Relaxed structures: Cs2Al2As2S

Hydrostatic pressure was applied to Cs2Al2As2S. The atoms and the lattice relaxed at each pressure.

Cs2Al2As2S (C2/m), relaxed in HSE06 (our DFT code):
{"group": "C2/m", "cell": {"a": 13.314, "b": 4.09, "c": 8.86, "beta": 120.23}, "sites": [["Al", "4i", 0.1874, 0, 0.0541], ["As", "4i", 0.2025, 0, 0.7833], ["Cs", "4i", 0.0695, 0.5, 0.3462], ["S", "2a", 0, 0, 0]]}

Cs2Al2As2S (C2/m), relaxed in WC (GPAW):
{"group": "C2/m", "cell": {"a": 13.238, "b": 4.066, "c": 8.722, "beta": 120.71}, "sites": [["Al", "4i", 0.1888, 0, 0.0559], ["As", "4i", 0.1986, 0, 0.7754], ["Cs", "4i", 0.07, 0.5, 0.3474], ["S", "2a", 0, 0, 0]]}

Cs2Al2As2S (C2/m), relaxed in r2SCAN+SOC (our DFT code):
{"group": "C2/m", "cell": {"a": 13.282, "b": 4.084, "c": 8.858, "beta": 120.39}, "sites": [["Al", "4i", 0.1878, 0, 0.0545], ["As", "4i", 0.2015, 0, 0.7826], ["Cs", "4i", 0.0716, 0.5, 0.3501], ["S", "2a", 0, 0, 0]]}

Cs2Al2As2S (C2/m), relaxed in rMS-RPBEl (VASP):
{"group": "C2/m", "cell": {"a": 13.487, "b": 4.154, "c": 9.122, "beta": 119.8}, "sites": [["Al", "4i", 0.1865, 0, 0.0522], ["As", "4i", 0.2053, 0, 0.7902], ["Cs", "4i", 0.0669, 0.5, 0.3389], ["S", "2a", 0, 0, 0]]}

Cs2Al2As2S (C2/m), relaxed in B3LYP (our DFT code):
{"group": "C2/m", "cell": {"a": 13.54, "b": 4.16, "c": 9.005, "beta": 119.8}, "sites": [["Al", "4i", 0.1861, 0, 0.054], ["As", "4i", 0.2058, 0, 0.7893], ["Cs", "4i", 0.0689, 0.5, 0.345], ["S", "2a", 0, 0, 0]]}

Cs2Al2As2S (C2/m), at 2 GPa, relaxed in HSE06 (our DFT code):
{"group": "C2/m", "cell": {"a": 13.101, "b": 4.021, "c": 8.672, "beta": 121.18}, "sites": [["Al", "4i", 0.1889, 0, 0.0559], ["As", "4i", 0.1971, 0, 0.7753], ["Cs", "4i", 0.0748, 0.5, 0.3541], ["S", "2a", 0, 0, 0]]}

Cs2Al2As2S (C2/m), at 2 GPa, relaxed in PBEsol (our DFT code):
{"group": "C2/m", "cell": {"a": 12.996, "b": 3.992, "c": 8.552, "beta": 121.46}, "sites": [["Al", "4i", 0.1906, 0, 0.0576], ["As", "4i", 0.1935, 0, 0.7681], ["Cs", "4i", 0.0744, 0.5, 0.3535], ["S", "2a", 0, 0, 0]]}

Cs2Al2As2S (C2/m), at 2 GPa, relaxed in r2SCAN (our DFT code):
{"group": "C2/m", "cell": {"a": 13.075, "b": 4.016, "c": 8.685, "beta": 121.11}, "sites": [["Al", "4i", 0.1893, 0, 0.0562], ["As", "4i", 0.1969, 0, 0.7754], ["Cs", "4i", 0.0756, 0.5, 0.3562], ["S", "2a", 0, 0, 0]]}

Cs2Al2As2S (C2/m), at 2 GPa, relaxed in WC (GPAW):
{"group": "C2/m", "cell": {"a": 13.016, "b": 3.998, "c": 8.561, "beta": 121.52}, "sites": [["Al", "4i", 0.1906, 0, 0.0578], ["As", "4i", 0.1932, 0, 0.7678], ["Cs", "4i", 0.0746, 0.5, 0.3538], ["S", "2a", 0, 0, 0]]}

Cs2Al2As2S (C2/m), at 2 GPa, relaxed in r2SCAN+SOC (our DFT code):
{"group": "C2/m", "cell": {"a": 13.073, "b": 4.016, "c": 8.686, "beta": 121.12}, "sites": [["Al", "4i", 0.1893, 0, 0.0562], ["As", "4i", 0.1968, 0, 0.7754], ["Cs", "4i", 0.0758, 0.5, 0.3564], ["S", "2a", 0, 0, 0]]}

Cs2Al2As2S (C2/m), at 2 GPa, relaxed in rMS-RPBEl (VASP):
{"group": "C2/m", "cell": {"a": 13.262, "b": 4.071, "c": 8.825, "beta": 120.99}, "sites": [["Al", "4i", 0.188, 0, 0.0546], ["As", "4i", 0.1991, 0, 0.7792], ["Cs", "4i", 0.0735, 0.5, 0.3516], ["S", "2a", 0, 0, 0]]}

Cs2Al2As2S (C2/m), at 2 GPa, relaxed in B3LYP (our DFT code):
{"group": "C2/m", "cell": {"a": 13.313, "b": 4.081, "c": 8.769, "beta": 120.69}, "sites": [["Al", "4i", 0.1875, 0, 0.0558], ["As", "4i", 0.2008, 0, 0.7806], ["Cs", "4i", 0.0739, 0.5, 0.3542], ["S", "2a", 0, 0, 0]]}

Cs2Al2As2S (C2/m), at 4 GPa, relaxed in HSE06 (our DFT code):
{"group": "C2/m", "cell": {"a": 12.918, "b": 3.965, "c": 8.555, "beta": 121.77}, "sites": [["Al", "4i", 0.1904, 0, 0.0574], ["As", "4i", 0.1929, 0, 0.7697], ["Cs", "4i", 0.0777, 0.5, 0.3576], ["S", "2a", 0, 0, 0]]}

Cs2Al2As2S (C2/m), at 4 GPa, relaxed in PBEsol (our DFT code):
{"group": "C2/m", "cell": {"a": 12.806, "b": 3.938, "c": 8.467, "beta": 122.32}, "sites": [["Al", "4i", 0.1924, 0, 0.0591], ["As", "4i", 0.188, 0, 0.7624], ["Cs", "4i", 0.0788, 0.5, 0.3573], ["S", "2a", 0, 0, 0]]}

Cs2Al2As2S (C2/m), at 4 GPa, relaxed in r2SCAN (our DFT code):
{"group": "C2/m", "cell": {"a": 12.893, "b": 3.962, "c": 8.592, "beta": 121.89}, "sites": [["Al", "4i", 0.1909, 0, 0.0574], ["As", "4i", 0.1921, 0, 0.7702], ["Cs", "4i", 0.0798, 0.5, 0.3602], ["S", "2a", 0, 0, 0]]}

Cs2Al2As2S (C2/m), at 4 GPa, relaxed in WC (GPAW):
{"group": "C2/m", "cell": {"a": 12.827, "b": 3.944, "c": 8.474, "beta": 122.31}, "sites": [["Al", "4i", 0.1923, 0, 0.0593], ["As", "4i", 0.188, 0, 0.7622], ["Cs", "4i", 0.0787, 0.5, 0.3574], ["S", "2a", 0, 0, 0]]}

Cs2Al2As2S (C2/m), at 4 GPa, relaxed in r2SCAN+SOC (our DFT code):
{"group": "C2/m", "cell": {"a": 12.893, "b": 3.962, "c": 8.593, "beta": 121.92}, "sites": [["Al", "4i", 0.1909, 0, 0.0575], ["As", "4i", 0.192, 0, 0.7702], ["Cs", "4i", 0.0799, 0.5, 0.3602], ["S", "2a", 0, 0, 0]]}

Cs2Al2As2S (C2/m), at 4 GPa, relaxed in rMS-RPBEl (VASP):
{"group": "C2/m", "cell": {"a": 13.061, "b": 4.008, "c": 8.676, "beta": 121.66}, "sites": [["Al", "4i", 0.1895, 0, 0.0562], ["As", "4i", 0.1945, 0, 0.7726], ["Cs", "4i", 0.0769, 0.5, 0.3564], ["S", "2a", 0, 0, 0]]}

Cs2Al2As2S (C2/m), at 4 GPa, relaxed in B3LYP (our DFT code):
{"group": "C2/m", "cell": {"a": 13.114, "b": 4.02, "c": 8.632, "beta": 121.21}, "sites": [["Al", "4i", 0.1888, 0, 0.0573], ["As", "4i", 0.1969, 0, 0.7748], ["Cs", "4i", 0.0765, 0.5, 0.358], ["S", "2a", 0, 0, 0]]}

Cs2Al2As2S (C2/m), at 6 GPa, relaxed in HSE06 (our DFT code):
{"group": "C2/m", "cell": {"a": 12.758, "b": 3.919, "c": 8.485, "beta": 122.51}, "sites": [["Al", "4i", 0.1919, 0, 0.0586], ["As", "4i", 0.1883, 0, 0.765], ["Cs", "4i", 0.0814, 0.5, 0.3604], ["S", "2a", 0, 0, 0]]}

Cs2Al2As2S (C2/m), at 6 GPa, relaxed in PBEsol (our DFT code):
{"group": "C2/m", "cell": {"a": 12.648, "b": 3.892, "c": 8.43, "beta": 123.45}, "sites": [["Al", "4i", 0.1944, 0, 0.0604], ["As", "4i", 0.1819, 0, 0.7574], ["Cs", "4i", 0.0842, 0.5, 0.3604], ["S", "2a", 0, 0, 0]]}

Cs2Al2As2S (C2/m), at 6 GPa, relaxed in r2SCAN (our DFT code):
{"group": "C2/m", "cell": {"a": 12.738, "b": 3.916, "c": 8.529, "beta": 122.66}, "sites": [["Al", "4i", 0.1924, 0, 0.0586], ["As", "4i", 0.1876, 0, 0.7658], ["Cs", "4i", 0.0835, 0.5, 0.3628], ["S", "2a", 0, 0, 0]]}

Cs2Al2As2S (C2/m), at 6 GPa, relaxed in WC (GPAW):
{"group": "C2/m", "cell": {"a": 12.667, "b": 3.898, "c": 8.436, "beta": 123.39}, "sites": [["Al", "4i", 0.1943, 0, 0.0606], ["As", "4i", 0.182, 0, 0.7573], ["Cs", "4i", 0.084, 0.5, 0.3604], ["S", "2a", 0, 0, 0]]}

Cs2Al2As2S (C2/m), at 6 GPa, relaxed in r2SCAN+SOC (our DFT code):
{"group": "C2/m", "cell": {"a": 12.739, "b": 3.916, "c": 8.529, "beta": 122.68}, "sites": [["Al", "4i", 0.1924, 0, 0.0586], ["As", "4i", 0.1875, 0, 0.7658], ["Cs", "4i", 0.0836, 0.5, 0.3628], ["S", "2a", 0, 0, 0]]}

Cs2Al2As2S (C2/m), at 6 GPa, relaxed in rMS-RPBEl (VASP):
{"group": "C2/m", "cell": {"a": 12.887, "b": 3.956, "c": 8.579, "beta": 122.33}, "sites": [["Al", "4i", 0.191, 0, 0.0576], ["As", "4i", 0.19, 0, 0.7673], ["Cs", "4i", 0.0802, 0.5, 0.3595], ["S", "2a", 0, 0, 0]]}

Cs2Al2As2S (C2/m), at 6 GPa, relaxed in B3LYP (our DFT code):
{"group": "C2/m", "cell": {"a": 12.941, "b": 3.969, "c": 8.546, "beta": 121.8}, "sites": [["Al", "4i", 0.1902, 0, 0.0584], ["As", "4i", 0.193, 0, 0.7703], ["Cs", "4i", 0.0794, 0.5, 0.3607], ["S", "2a", 0, 0, 0]]}

Cs2Al2As2S (C2/m), at 8 GPa, relaxed in HSE06 (our DFT code):
{"group": "C2/m", "cell": {"a": 12.621, "b": 3.879, "c": 8.44, "beta": 123.34}, "sites": [["Al", "4i", 0.1935, 0, 0.0596], ["As", "4i", 0.1835, 0, 0.7608], ["Cs", "4i", 0.0852, 0.5, 0.3625], ["S", "2a", 0, 0, 0]]}

Cs2Al2As2S (C2/m), at 8 GPa, relaxed in PBEsol (our DFT code):
{"group": "C2/m", "cell": {"a": 12.521, "b": 3.852, "c": 8.401, "beta": 124.54}, "sites": [["Al", "4i", 0.1962, 0, 0.0615], ["As", "4i", 0.1763, 0, 0.7529], ["Cs", "4i", 0.089, 0.5, 0.3628], ["S", "2a", 0, 0, 0]]}

Cs2Al2As2S (C2/m), at 8 GPa, relaxed in r2SCAN (our DFT code):
{"group": "C2/m", "cell": {"a": 12.608, "b": 3.877, "c": 8.482, "beta": 123.41}, "sites": [["Al", "4i", 0.1938, 0, 0.0595], ["As", "4i", 0.1833, 0, 0.7619], ["Cs", "4i", 0.087, 0.5, 0.3647], ["S", "2a", 0, 0, 0]]}

Cs2Al2As2S (C2/m), at 8 GPa, relaxed in WC (GPAW):
{"group": "C2/m", "cell": {"a": 12.54, "b": 3.859, "c": 8.411, "beta": 124.49}, "sites": [["Al", "4i", 0.1961, 0, 0.0616], ["As", "4i", 0.1762, 0, 0.7527], ["Cs", "4i", 0.0889, 0.5, 0.3627], ["S", "2a", 0, 0, 0]]}

Cs2Al2As2S (C2/m), at 8 GPa, relaxed in r2SCAN+SOC (our DFT code):
{"group": "C2/m", "cell": {"a": 12.609, "b": 3.877, "c": 8.482, "beta": 123.43}, "sites": [["Al", "4i", 0.1938, 0, 0.0595], ["As", "4i", 0.1832, 0, 0.7619], ["Cs", "4i", 0.0871, 0.5, 0.3648], ["S", "2a", 0, 0, 0]]}

Cs2Al2As2S (C2/m), at 8 GPa, relaxed in rMS-RPBEl (VASP):
{"group": "C2/m", "cell": {"a": 12.735, "b": 3.912, "c": 8.512, "beta": 123.03}, "sites": [["Al", "4i", 0.1926, 0, 0.0588], ["As", "4i", 0.1856, 0, 0.7628], ["Cs", "4i", 0.0836, 0.5, 0.3618], ["S", "2a", 0, 0, 0]]}

Cs2Al2As2S (C2/m), at 8 GPa, relaxed in B3LYP (our DFT code):
{"group": "C2/m", "cell": {"a": 12.791, "b": 3.925, "c": 8.489, "beta": 122.46}, "sites": [["Al", "4i", 0.1916, 0, 0.0593], ["As", "4i", 0.189, 0, 0.7665], ["Cs", "4i", 0.0826, 0.5, 0.3628], ["S", "2a", 0, 0, 0]]}

Cs2Al2As2S (C2/m), at 8 GPa, relaxed in LDA (CP2K):
{"group": "C2/m", "cell": {"a": 12.399, "b": 3.823, "c": 8.335, "beta": 123.72}, "sites": [["Al", "4i", 0.1959, 0, 0.0616], ["As", "4i", 0.178, 0, 0.7549], ["Cs", "4i", 0.088, 0.5, 0.3636], ["S", "2a", 0, 0, 0]]}
